Crystal record: Hf4Pd4BiSb3 (Fmm2)

This crystal was derived from HfNiBi (Pmma) by replacing 75% of the Bi by Sb in an ordered pattern, then replacing Ni by Pd.

How was it computed?
We optimised the atoms and lattice with plane-wave r2SCAN+D3(BJ), keeping the symmetry. For comparison we relaxed it with the hybrid HSE06+D3(BJ) and rVV10.

Computing times, on virtual CPUs of a shared AMD EPYC server
Method | k-points | One run
r2SCAN+D3(BJ) | 7×7×7 | 3.3 min on 2 CPUs
rVV10 | 7×7×7 | 2.8 min on 2 CPUs
r2SCAN+rVV10 | 7×7×7 | 3.4 min on 2 CPUs
HSE06+D3(BJ) | 7×7×7 | 3.2 min on 16 CPUs
One run is the wall time to compute the 12-atom cell from scratch, at fixed geometry with those k-points, plus any analysis of its bands, orbitals and charges, which differs between methods.

A machine-learned potential finds that this structure, once disturbed, distorts and gains at least 18 meV per atom. HSE06+D3(BJ): In tests on layered crystals, this functional made a layer's own lattice about 1% too small, and put the layers about 3% too close. HSE06+D3(BJ) tends to make a metal's bands too wide and its moments too large, so a GGA is often nearer to measurement. The density of states is a broadened average over interpolated bands, and can be 20% or more from the value at the Fermi level itself.

Where are the atoms?
The crystal is orthorhombic (Fmm2). Its primitive cell in fractional coordinates:
a, b, c = 5.273, 5.273, 10.697 Å; α, β, γ = 80.59°, 99.41°, 70.32°
Pd 0.5917 0.1662 0.9255
Pd 0.0838 0.6583 0.9255
Pd 0.9153 0.3347 0.0805
Pd 0.4097 0.8403 0.0694
Hf 0.4604 0.2896 0.1709
Hf 0.9604 0.7896 0.1709
Hf 0.5351 0.7149 0.8219
Hf 0.0369 0.2131 0.8219
Sb 0.4557 0.2971 0.6586
Sb 0.9529 0.7943 0.6586
Sb 0.5418 0.7082 0.3335
Bi 0.0564 0.1936 0.3628

What does the calculation predict?
Formation energy (eV/atom): r2SCAN+D3(BJ) gives −0.471, HSE06+D3(BJ) gives −0.548, rVV10 gives −0.400
Volume per atom (Å³): r2SCAN+D3(BJ) gives 22.38, HSE06+D3(BJ) gives 21.16, rVV10 gives 23.55
Density of states within 0.4 eV of E_F (states/eV per atom): r2SCAN+D3(BJ) gives 0.62, HSE06+D3(BJ) gives 0.52, rVV10 gives 0.69

It has no band gap in r2SCAN+D3(BJ), and the states at the Fermi level are mainly Hf d. It has none in HSE06+D3(BJ) either.